Magnetic moments of DyCo2In7 (I4/mmm)

The starting structure is that of CePt2In7 (I4/mmm), with Ce replaced by Dy, and Pt replaced by Co.

VASP relaxed the atoms and the lattice in PBE, with PBE PAW potentials (Co, In_d, Dy_3), a 520 eV cutoff, Gaussian smearing of 0.1 eV and 6×6×6 k-points along the computed cell's own vectors. The spins are collinear and spin–orbit coupling is left out, so no moment has an orbital part. An atom's moment is the part within a sphere round it, so the atoms' moments needn't add up to the cell's. In a test, a search of spin orders like the one below ended with antiparallel spins for three in four known antiferromagnets, and with parallel ones for seven in eight ferromagnets.

Computing times, on virtual CPUs of a shared server
Method | k-points | Work | Runs | Total CPU time
PBE (VASP) | 6×6×6 | 1 cell of 10 atoms, relaxed | 6 | 17 h
A total includes any relaxation, mostly from another method's geometry, and further runs for band edges, spin states, other properties or references, whose cells and meshes can differ.

The 4f electrons of Dy are frozen in the core, as in Dy³⁺, so no computed moment includes theirs. By Hund's rules the free ion has 10 μB, from spin and orbit together, and a crystal's field can lower that. The PBE formation energy is against the pure elements, each relaxed by the same method, and has no fitted corrections. In a test on known compounds, such values lay typically 0.05 eV per atom from measured enthalpies, and over 0.18 in one case of ten. It doesn't show whether the crystal is stable against other compounds.

The crystal is tetragonal, I4/mmm (No. 139), with a = 4.503 Å, c = 21.646 Å. These and the sites are of the conventional cell, and the computed one has 10 atoms.

Element | Site | Position | Spin moment in PBE, without the 4f electrons of Dy (μB)
Co | 4e | 0, 0, 0.3277 | 0.00
In | 2a | 0, 0, 0 | 0.00
In | 4d | 0, 1/2, 1/4 | 0.00
In | 8g | 0, 1/2, 0.1106 | 0.00
Dy | 2b | 0, 0, 1/2 | 0.00

Net spin moment of the 10-atom cell, without the 4f electrons of Dy: PBE gives 0.00 μB
Formation energy: PBE gives −0.133 eV/atom
Volume: PBE gives 21.94 Å³ per atom

In PBE the state given has no atom with a moment of 0.1 μB or more, and no gap or one of under 0.1 eV. Its spins started with sizes of 2.5 μB on Co. The crystal was first relaxed from a start with parallel spins, and two other patterns of signs were then tried at that geometry. The first state is the one given. The nearest other had no atom with a moment of 0.1 μB or more, with a net moment of 0.00 μB for this cell, and lay within 1 meV per atom of Co of it, above or below. So small a difference leaves the true order open. The relaxation kept the symmetry of the atoms and their starting spins. Any distortions of under 0.02 Å were then averaged out.